GaAlS3 (Cc)

This crystal was built from GaAlSe3 (Cc; itself made from Ga2S3 by substitution) by replacing Se by S.

GPAW relaxed the cell in PBE, with GPAW's PBE PAW data sets, plane waves to 400 eV, Gaussian smearing of 0.02 eV. That geometry also served for G0W0@PBE (VASP) and r2SCAN+rVV10 (VASP). A copy was also relaxed with the machine-learned potential PET-OMat-S.

Computing times, on virtual CPUs of a shared server
Method | k-points | One run
PBE (GPAW) | 4×4×4 | 64 s on 2 CPUs
r2SCAN+rVV10 (VASP) | 4×4×4 | not given
r2SCAN0 (VASP) | 3×3×2 | not given
G0W0@PBE (VASP) | 2×2×2 | not given
PET-OMat-S | n/a | under 1 s on 1 CPU
One run is the wall time to compute the 10-atom cell from scratch, at fixed geometry with those k-points, plus any analysis of its bands, orbitals and charges, which differs between methods.

The G0W0@PBE gap is rough, as its k-mesh is coarse. The formation energy's elemental references include the S8 molecule. In PBE, the valence edge lies off the points of symmetry and was only roughly located, which at times puts the hole mass 10% or more off.

The crystal is monoclinic, Cc (No. 9), with a = 11.414 Å, b = 6.528 Å, c = 7.124 Å, β = 121.2°. Its sites are Al 4a (0.4559, 0.094, 0.371); Ga 4a (0.2965, 0.565, 0.383); S 4a (0.1572, 0.413, 0.497), 4a (0.3316, 0.086, 0.991), 4a (0.4978, 0.594, 0.009). Al has 4 S at 2.20 to 2.32 Å; Ga has 4 S at 2.24 to 2.38 Å.

Property | Method and value
Band gap (eV) | PBE gives 2.08, G0W0@PBE gives 3.45, r2SCAN+rVV10 gives 2.56
Formation energy (eV/atom) | PBE gives −0.863, PET-OMat-S gives −0.864
Volume per atom (Å³) | PBE gives 22.70, PET-OMat-S gives 22.67
Bulk modulus (GPa) | PET-OMat-S gives 28
Harmonic-mean electron mass (m_e) | PBE gives 0.309
Harmonic-mean hole mass (m_e) | PBE gives 1.54

In PBE the gap is nearly direct; the valence edge is mainly S p; the conduction edge is mainly S s, Ga s and S p.

At 0 K, PET-OMat-S finds no imaginary vibration in a supercell of 80 atoms.